Relaxed structures: CoAl2

In CoAl2, every Al atom was replaced by Cu or Ru. Each began in the structure of CoAl2, and the atoms and the lattice relaxed within its symmetry.

CoAl2 (P-3m1), spin-polarized, relaxed in PBEsol (VASP):
{"group": "P-3m1", "cell": {"a": 2.759, "c": 6.063}, "sites": [["Al", "2d", "1/3", "2/3", 0.3023], ["Co", "1a", 0, 0, 0]]}

CoRu2 (P-3m1), held on the lattice of CoAl2, spin-polarized, relaxed in PBEsol (VASP):
{"group": "P-3m1", "cell": {"a": 2.759, "c": 6.063}, "sites": [["Co", "1a", 0, 0, 0], ["Ru", "2d", "1/3", "2/3", 0.3285]]}
